Relaxed structures: CaO6Br2

In CaO6Br2, every Br atom was replaced by Cl or I. Each began in the structure of CaO6Br2, and the atoms and the lattice relaxed within its symmetry.

CaO6Br2 (C2/c), relaxed in r2SCAN+rVV10 (our DFT code):
{"group": "C2/c", "cell": {"a": 11.475, "b": 7.619, "c": 7.683, "beta": 128.07}, "sites": [["Br", "8f", 0.1906, 0.4832, 0.1985], ["Ca", "4e", 0, 0.1582, 0.75], ["O", "8f", 0.0961, 0.3318, 0.5809], ["O", "8f", 0.1326, 0.0476, 0.1429], ["O", "8f", 0.182, 0.3859, 0.9966]]}

CaO6Br2 (C2/c), relaxed in TM (VASP):
{"group": "C2/c", "cell": {"a": 11.476, "b": 7.582, "c": 7.767, "beta": 128.42}, "sites": [["Br", "8f", 0.1903, 0.4836, 0.1963], ["Ca", "4e", 0, 0.1547, 0.75], ["O", "8f", 0.093, 0.3286, 0.5783], ["O", "8f", 0.1309, 0.0522, 0.143], ["O", "8f", 0.1844, 0.3879, 0.9951]]}

CaO6Cl2 (C2/c), unstable to distortion according to a learned potential, relaxed in r2SCAN (our DFT code):
{"group": "C2/c", "cell": {"a": 11.128, "b": 7.533, "c": 7.69, "beta": 128.02}, "sites": [["Ca", "4e", 0, 0.1658, 0.75], ["Cl", "8f", 0.1984, 0.4951, 0.1894], ["O", "8f", 0.1093, 0.3389, 0.5897], ["O", "8f", 0.1355, 0.0469, 0.1564], ["O", "8f", 0.1879, 0.3952, 0.0114]]}

CaO6Cl2 (C2/c), unstable to distortion according to a learned potential, relaxed in PBEsol (our DFT code):
{"group": "C2/c", "cell": {"a": 11.071, "b": 7.544, "c": 7.654, "beta": 127.92}, "sites": [["Ca", "4e", 0, 0.1673, 0.75], ["Cl", "8f", 0.1983, 0.4956, 0.1888], ["O", "8f", 0.1086, 0.3376, 0.588], ["O", "8f", 0.1341, 0.047, 0.1567], ["O", "8f", 0.1877, 0.395, 0.0088]]}

CaO6Cl2 (C2/c), unstable to distortion according to a learned potential, relaxed in r2SCAN+rVV10 (our DFT code):
{"group": "C2/c", "cell": {"a": 11.096, "b": 7.416, "c": 7.655, "beta": 128.54}, "sites": [["Ca", "4e", 0, 0.1613, 0.75], ["Cl", "8f", 0.1975, 0.4984, 0.1853], ["O", "8f", 0.1061, 0.3339, 0.583], ["O", "8f", 0.1351, 0.0534, 0.1583], ["O", "8f", 0.1874, 0.3972, 0.0066]]}

CaO6Cl2 (C2/c), unstable to distortion according to a learned potential, relaxed in TM (VASP):
{"group": "C2/c", "cell": {"a": 11.125, "b": 7.36, "c": 7.722, "beta": 129.03}, "sites": [["Ca", "4e", 0, 0.1583, 0.75], ["Cl", "8f", 0.1973, 0.4996, 0.1837], ["O", "8f", 0.1034, 0.331, 0.5804], ["O", "8f", 0.1341, 0.0582, 0.1571], ["O", "8f", 0.1894, 0.4002, 0.005]]}

CaO6I2 (C2/c), relaxed in PBEsol (our DFT code):
{"group": "C2/c", "cell": {"a": 11.669, "b": 7.841, "c": 7.364, "beta": 126.19}, "sites": [["Ca", "4e", 0, 0.1563, 0.75], ["I", "8f", 0.181, 0.4706, 0.2224], ["O", "8f", 0.0828, 0.3365, 0.5645], ["O", "8f", 0.1361, 0.0446, 0.1344], ["O", "8f", 0.1735, 0.3822, 0.9765]]}

CaO6I2 (C2/c), relaxed in r2SCAN+rVV10 (our DFT code):
{"group": "C2/c", "cell": {"a": 11.632, "b": 7.763, "c": 7.399, "beta": 125.77}, "sites": [["Ca", "4e", 0, 0.1531, 0.75], ["I", "8f", 0.1828, 0.4686, 0.2227], ["O", "8f", 0.0877, 0.3357, 0.5731], ["O", "8f", 0.1357, 0.043, 0.1357], ["O", "8f", 0.1743, 0.3803, 0.9817]]}

CaO6I2 (C2/c), relaxed in TM (VASP):
{"group": "C2/c", "cell": {"a": 11.559, "b": 7.767, "c": 7.373, "beta": 125.57}, "sites": [["Ca", "4e", 0, 0.1497, 0.75], ["I", "8f", 0.1813, 0.4685, 0.2212], ["O", "8f", 0.0858, 0.3349, 0.5681], ["O", "8f", 0.1357, 0.0445, 0.14], ["O", "8f", 0.1738, 0.38, 0.9777]]}

CaO6Cl2 (C2/c), held on the lattice of CaO6Br2, relaxed in r2SCAN (our DFT code):
{"group": "C2/c", "cell": {"a": 11.57, "b": 7.729, "c": 7.735, "beta": 128.08}, "sites": [["Ca", "4e", 0, 0.1764, 0.75], ["Cl", "8f", 0.2, 0.4862, 0.2019], ["O", "8f", 0.1155, 0.3505, 0.6062], ["O", "8f", 0.1389, 0.0329, 0.1467], ["O", "8f", 0.1843, 0.3896, 0.0197]]}

CaO6Cl2 (C2/c), held on the lattice of CaO6Br2, relaxed in PBEsol (our DFT code):
{"group": "C2/c", "cell": {"a": 11.539, "b": 7.715, "c": 7.688, "beta": 128.52}, "sites": [["Ca", "4e", 0, 0.1773, 0.75], ["Cl", "8f", 0.1993, 0.4885, 0.2008], ["O", "8f", 0.1132, 0.3473, 0.6018], ["O", "8f", 0.1376, 0.0359, 0.1441], ["O", "8f", 0.1843, 0.3911, 0.0169]]}

CaO6Cl2 (C2/c), held on the lattice of CaO6Br2, relaxed in r2SCAN+rVV10 (our DFT code):
{"group": "C2/c", "cell": {"a": 11.474, "b": 7.619, "c": 7.683, "beta": 128.07}, "sites": [["Ca", "4e", 0, 0.1705, 0.75], ["Cl", "8f", 0.1992, 0.489, 0.1973], ["O", "8f", 0.1135, 0.3458, 0.5998], ["O", "8f", 0.1384, 0.0378, 0.1509], ["O", "8f", 0.1841, 0.3904, 0.0151]]}

CaO6Cl2 (C2/c), held on the lattice of CaO6Br2, relaxed in TM (VASP):
{"group": "C2/c", "cell": {"a": 11.478, "b": 7.581, "c": 7.769, "beta": 128.43}, "sites": [["Ca", "4e", 0, 0.1676, 0.75], ["Cl", "8f", 0.1995, 0.4906, 0.1953], ["O", "8f", 0.1113, 0.343, 0.5974], ["O", "8f", 0.1367, 0.0427, 0.1498], ["O", "8f", 0.1876, 0.3941, 0.0142]]}
